Relaxed structures: TaNbN2

In TaNbN2, every Nb atom was replaced by Ti, V, Ru or W. Each began in the structure of TaNbN2, and the atoms and the lattice relaxed within its symmetry.

TaNbN2 (P-6), relaxed in PBEsol (Quantum ESPRESSO):
{"group": "P-6", "cell": {"a": 5.186, "c": 5.783}, "sites": [["N", "3j", 0.0596, 0.336, 0], ["N", "3k", 0.0616, 0.336, 0.5], ["Nb", "1f", "2/3", "1/3", 0.5], ["Nb", "2g", 0, 0, 0.2509], ["Ta", "1e", "2/3", "1/3", 0], ["Ta", "2h", "1/3", "2/3", 0.2508]]}

TaTiN2 (P-6), relaxed in PBEsol (Quantum ESPRESSO):
{"group": "P-6", "cell": {"a": 5.109, "c": 5.711}, "sites": [["N", "3j", 0.0603, 0.3319, 0], ["N", "3k", 0.0558, 0.3318, 0.5], ["Ta", "1e", "2/3", "1/3", 0], ["Ta", "2h", "1/3", "2/3", 0.2523], ["Ti", "1f", "2/3", "1/3", 0.5], ["Ti", "2g", 0, 0, 0.2529]]}

TaVN2 (P-6), relaxed in PBEsol (Quantum ESPRESSO):
{"group": "P-6", "cell": {"a": 5.029, "c": 5.58}, "sites": [["N", "3j", 0.0587, 0.3237, 0], ["N", "3k", 0.0421, 0.3236, 0.5], ["Ta", "1e", "2/3", "1/3", 0], ["Ta", "2h", "1/3", "2/3", 0.2523], ["V", "1f", "2/3", "1/3", 0.5], ["V", "2g", 0, 0, 0.2529]]}

TaRuN2 (P-6), unstable to distortion according to a learned potential, relaxed in PBEsol (Quantum ESPRESSO):
{"group": "P-6", "cell": {"a": 5.088, "c": 5.827}, "sites": [["N", "3j", 0.0582, 0.3447, 0], ["N", "3k", 0.0493, 0.3346, 0.5], ["Ru", "1f", "2/3", "1/3", 0.5], ["Ru", "2g", 0, 0, 0.2465], ["Ta", "1e", "2/3", "1/3", 0], ["Ta", "2h", "1/3", "2/3", 0.2529]]}

TaWN2 (P-6), relaxed in PBEsol (Quantum ESPRESSO):
{"group": "P-6", "cell": {"a": 5.128, "c": 5.786}, "sites": [["N", "3j", 0.0586, 0.3306, 0], ["N", "3k", 0.0532, 0.3314, 0.5], ["Ta", "1e", "2/3", "1/3", 0], ["Ta", "2h", "1/3", "2/3", 0.2508], ["W", "1f", "2/3", "1/3", 0.5], ["W", "2g", 0, 0, 0.2503]]}

TaWN2 (P-6), held on the lattice of TaNbN2, relaxed in PBEsol (Quantum ESPRESSO):
{"group": "P-6", "cell": {"a": 5.186, "c": 5.783}, "sites": [["N", "3j", 0.0568, 0.3306, 0], ["N", "3k", 0.0516, 0.3316, 0.5], ["Ta", "1e", "2/3", "1/3", 0], ["Ta", "2h", "1/3", "2/3", 0.2508], ["W", "1f", "2/3", "1/3", 0.5], ["W", "2g", 0, 0, 0.2504]]}
